Magnetic moments of AgNiPO4 (Pnma)

The starting structure is that of LiCoPO4 (Pnma), with Co replaced by Ni, and Li replaced by Ag.

VASP relaxed the atoms and the lattice in PBE+U, with PBE PAW potentials (O, P, Ni_pv, Ag), a 520 eV cutoff, Gaussian smearing of 0.05 eV, U = 6.2 eV on Ni d and 3×3×5 k-points along the computed cell's own vectors. r2SCAN was run once at that geometry, with no U, from the same starting spins. The spins are collinear and spin–orbit coupling is left out, so no moment has an orbital part. An atom's moment is the part within a sphere round it, so the atoms' moments needn't add up to the cell's. In a test, such moments on V to Ni lay typically 0.2 to 0.4 μB from measured ordered moments. In a test, a search of spin orders like the one below ended with antiparallel spins for three in four known antiferromagnets, and with parallel ones for seven in eight ferromagnets.

Computing times, on virtual CPUs of a shared Intel Xeon server
Method | k-points | Work | Runs | Total CPU time
PBE+U (VASP) | 3×3×5 | 1 cell of 28 atoms, relaxed | 5 | 3.4 h
r2SCAN (VASP) | 3×3×5 | 1 cell of 28 atoms, fixed geometry | 1 | 67 min
A total includes any relaxation, mostly from another method's geometry, and further runs for band edges, spin states, other properties or references, whose cells and meshes can differ.

The PBE+U formation energy is against the pure elements, each relaxed by the same method but with no U on Ni. It includes the fitted corrections of Wang et al. (2021) that the Materials Project uses: −0.687 eV for each O and −2.541 eV for each Ni. In a test on known compounds, such values lay typically 0.05 eV per atom from measured enthalpies, and over 0.18 in one case of ten. It doesn't show whether the crystal is stable against other compounds.

The crystal is orthorhombic (Pnma). Its 28-atom cell in JSON:
{"lattice_angstrom": [[8.9967, 0.0, 0.0], [0.0, 6.8095, 0.0], [0.0, 0.0, 5.1935]], "species": ["O", "O", "O", "O", "O", "O", "O", "O", "O", "O", "O", "O", "O", "O", "O", "O", "P", "P", "P", "P", "Ni", "Ni", "Ni", "Ni", "Ag", "Ag", "Ag", "Ag"], "fractional": [[0.6148, 0.75, 0.7442], [0.8852, 0.25, 0.2442], [0.1148, 0.75, 0.7558], [0.3852, 0.25, 0.2558], [0.6489, 0.25, 0.9566], [0.8511, 0.75, 0.4566], [0.1489, 0.25, 0.5434], [0.3511, 0.75, 0.0434], [0.6209, 0.565, 0.3124], [0.6209, 0.935, 0.3124], [0.8791, 0.065, 0.8124], [0.8791, 0.435, 0.8124], [0.1209, 0.565, 0.1876], [0.1209, 0.935, 0.1876], [0.3791, 0.065, 0.6876], [0.3791, 0.435, 0.6876], [0.6737, 0.75, 0.4599], [0.8263, 0.25, 0.9599], [0.1737, 0.75, 0.0401], [0.3263, 0.25, 0.5401], [0.5, 0.0, 0.0], [0.0, 0.0, 0.5], [0.5, 0.5, 0.0], [0.0, 0.5, 0.5], [0.6514, 0.25, 0.4926], [0.8486, 0.75, 0.9926], [0.1514, 0.25, 0.0074], [0.3486, 0.75, 0.5074]]}

Spin moments in μB, in the same order of atoms:
PBE+U: 0.00 0.00 0.00 0.00 0.00 0.00 0.00 0.00 −0.02 0.02 −0.02 0.02 0.02 −0.02 0.02 −0.02 0.00 0.00 0.00 0.00 1.83 −1.83 −1.83 1.83 0.00 0.00 0.00 0.00
r2SCAN: 0.00 0.00 0.00 0.00 0.00 0.00 0.00 0.00 −0.03 0.03 −0.03 0.03 0.03 −0.03 0.03 −0.03 0.00 0.00 0.00 0.00 1.73 −1.73 −1.73 1.73 0.00 0.00 0.00 0.00

Property | Method and value
Net spin moment of the 28-atom cell | PBE+U gives 0.00 μB, r2SCAN gives 0.00 μB
Formation energy | PBE+U gives −1.800 eV/atom
Volume | PBE+U gives 11.36 Å³ per atom

In PBE+U the state given has antiparallel spins that cancel, and a gap at the computed k-points. Its spins started with sizes of 3 μB on Ni. The crystal was first relaxed from a start with parallel spins, and two other patterns of signs were then tried at that geometry. The lower lay 2 meV per atom of Ni below the first state, so it was relaxed in its turn and is the one given. The first had parallel spins, with a net moment of 8.00 μB for this cell. So small a difference leaves the true order open. The relaxation kept the symmetry of the atoms and their starting spins. Any distortions of under 0.02 Å were then averaged out.